Relaxed structures: YRh2Zn3

In YRh2Zn3, one Zn atom in 18 was replaced by Li or Al. All runs used one cell of 36 atoms, in which the atoms and the lattice relaxed.

YRh2Zn3 (P6/mmm), relaxed in N12 (VASP):
{"group": "P6/mmm", "cell": {"a": 5.252, "c": 4.12}, "sites": [["Rh", "2c", "1/3", "2/3", 0], ["Y", "1a", 0, 0, 0], ["Zn", "3g", 0, 0.5, 0.5]]}

Li substituting for Zn in YRh2Zn3 (P6/mmm), 1 in 18, relaxed in r2SCAN (our DFT code):
{"group": "Cmmm", "cell": {"a": 9.067, "b": 15.771, "c": 8.289}, "sites": [["Li", "2a", 0, 0, 0], ["Rh", "8o", 0.1685, 0, 0.2507], ["Rh", "16r", 0.1673, 0.3335, 0.2496], ["Y", "4l", 0, 0.5, 0.2502], ["Y", "8n", 0, 0.1667, 0.2514], ["Zn", "2d", 0, 0, 0.5], ["Zn", "4e", 0.25, 0.25, 0], ["Zn", "4f", 0.25, 0.25, 0.5], ["Zn", "4i", 0, 0.334, 0], ["Zn", "4j", 0, 0.3334, 0.5], ["Zn", "8p", 0.2468, 0.0827, 0], ["Zn", "8q", 0.2494, 0.0836, 0.5]]}

Li substituting for Zn in YRh2Zn3 (P6/mmm), 1 in 18, relaxed in PBEsol (our DFT code):
{"group": "Cmmm", "cell": {"a": 8.989, "b": 15.633, "c": 8.274}, "sites": [["Li", "2a", 0, 0, 0], ["Rh", "8o", 0.1681, 0, 0.2507], ["Rh", "16r", 0.1674, 0.3336, 0.2496], ["Y", "4l", 0, 0.5, 0.25], ["Y", "8n", 0, 0.1668, 0.2514], ["Zn", "2d", 0, 0, 0.5], ["Zn", "4e", 0.25, 0.25, 0], ["Zn", "4f", 0.25, 0.25, 0.5], ["Zn", "4i", 0, 0.3342, 0], ["Zn", "4j", 0, 0.3335, 0.5], ["Zn", "8p", 0.2464, 0.0827, 0], ["Zn", "8q", 0.2494, 0.0836, 0.5]]}

Li substituting for Zn in YRh2Zn3 (P6/mmm), 1 in 18, relaxed in N12 (VASP):
{"group": "Cmmm", "cell": {"a": 9.063, "b": 15.763, "c": 8.247}, "sites": [["Li", "2a", 0, 0, 0], ["Rh", "8o", 0.1673, 0, 0.2509], ["Rh", "16r", 0.1674, 0.3336, 0.2496], ["Y", "4l", 0, 0.5, 0.2497], ["Y", "8n", 0, 0.1669, 0.251], ["Zn", "2d", 0, 0, 0.5], ["Zn", "4e", 0.25, 0.25, 0], ["Zn", "4f", 0.25, 0.25, 0.5], ["Zn", "4i", 0, 0.3343, 0], ["Zn", "4j", 0, 0.3336, 0.5], ["Zn", "8p", 0.246, 0.0827, 0], ["Zn", "8q", 0.2496, 0.0834, 0.5]]}

Li substituting for Zn in YRh2Zn3 (P6/mmm), 1 in 18, relaxed in HSE06 (our DFT code):
{"group": "Cmmm", "cell": {"a": 9.135, "b": 15.92, "c": 8.268}, "sites": [["Li", "2a", 0, 0, 0], ["Rh", "8o", 0.1683, 0, 0.2507], ["Rh", "16r", 0.1676, 0.3335, 0.2496], ["Y", "4l", 0, 0.5, 0.2499], ["Y", "8n", 0, 0.1667, 0.2511], ["Zn", "2d", 0, 0, 0.5], ["Zn", "4e", 0.25, 0.25, 0], ["Zn", "4f", 0.25, 0.25, 0.5], ["Zn", "4i", 0, 0.3341, 0], ["Zn", "4j", 0, 0.3335, 0.5], ["Zn", "8p", 0.246, 0.0827, 0], ["Zn", "8q", 0.2494, 0.0835, 0.5]]}

Al substituting for Zn in YRh2Zn3 (P6/mmm), 1 in 18, relaxed in r2SCAN (our DFT code):
{"group": "Cmmm", "cell": {"a": 9.117, "b": 15.786, "c": 8.266}, "sites": [["Al", "2b", 0, 0.5, 0], ["Rh", "8o", 0.163, 0.5, 0.2461], ["Rh", "16r", 0.1667, 0.1664, 0.2507], ["Y", "4k", 0, 0, 0.2504], ["Y", "8n", 0, 0.332, 0.2502], ["Zn", "2c", 0, 0.5, 0.5], ["Zn", "4e", 0.25, 0.25, 0], ["Zn", "4f", 0.25, 0.25, 0.5], ["Zn", "4i", 0, 0.1668, 0], ["Zn", "4j", 0, 0.1655, 0.5], ["Zn", "8p", 0.2483, 0.0842, 0], ["Zn", "8q", 0.2489, 0.417, 0.5]]}

Al substituting for Zn in YRh2Zn3 (P6/mmm), 1 in 18, relaxed in PBEsol (our DFT code):
{"group": "Cmmm", "cell": {"a": 9.048, "b": 15.666, "c": 8.241}, "sites": [["Al", "2b", 0, 0.5, 0], ["Rh", "8o", 0.1634, 0.5, 0.2463], ["Rh", "16r", 0.1667, 0.1664, 0.2507], ["Y", "4k", 0, 0, 0.2504], ["Y", "8n", 0, 0.3319, 0.2507], ["Zn", "2c", 0, 0.5, 0.5], ["Zn", "4e", 0.25, 0.25, 0], ["Zn", "4f", 0.25, 0.25, 0.5], ["Zn", "4i", 0, 0.167, 0], ["Zn", "4j", 0, 0.1655, 0.5], ["Zn", "8p", 0.2479, 0.0842, 0], ["Zn", "8q", 0.2487, 0.4169, 0.5]]}

Al substituting for Zn in YRh2Zn3 (P6/mmm), 1 in 18, relaxed in N12 (VASP):
{"group": "Cmmm", "cell": {"a": 9.121, "b": 15.78, "c": 8.218}, "sites": [["Al", "2b", 0, 0.5, 0], ["Rh", "8o", 0.1625, 0.5, 0.2459], ["Rh", "16r", 0.1666, 0.1663, 0.2507], ["Y", "4k", 0, 0, 0.2501], ["Y", "8n", 0, 0.332, 0.2504], ["Zn", "2c", 0, 0.5, 0.5], ["Zn", "4e", 0.25, 0.25, 0], ["Zn", "4f", 0.25, 0.25, 0.5], ["Zn", "4i", 0, 0.1669, 0], ["Zn", "4j", 0, 0.1654, 0.5], ["Zn", "8p", 0.2482, 0.084, 0], ["Zn", "8q", 0.2484, 0.417, 0.5]]}

Al substituting for Zn in YRh2Zn3 (P6/mmm), 1 in 18, relaxed in HSE06 (our DFT code):
{"group": "Cmmm", "cell": {"a": 9.192, "b": 15.897, "c": 8.254}, "sites": [["Al", "2b", 0, 0.5, 0], ["Rh", "8o", 0.1617, 0.5, 0.2448], ["Rh", "16r", 0.1665, 0.1663, 0.2508], ["Y", "4k", 0, 0, 0.2502], ["Y", "8n", 0, 0.3321, 0.2501], ["Zn", "2c", 0, 0.5, 0.5], ["Zn", "4e", 0.25, 0.25, 0], ["Zn", "4f", 0.25, 0.25, 0.5], ["Zn", "4i", 0, 0.1669, 0], ["Zn", "4j", 0, 0.1654, 0.5], ["Zn", "8p", 0.2483, 0.0842, 0], ["Zn", "8q", 0.2485, 0.4171, 0.5]]}
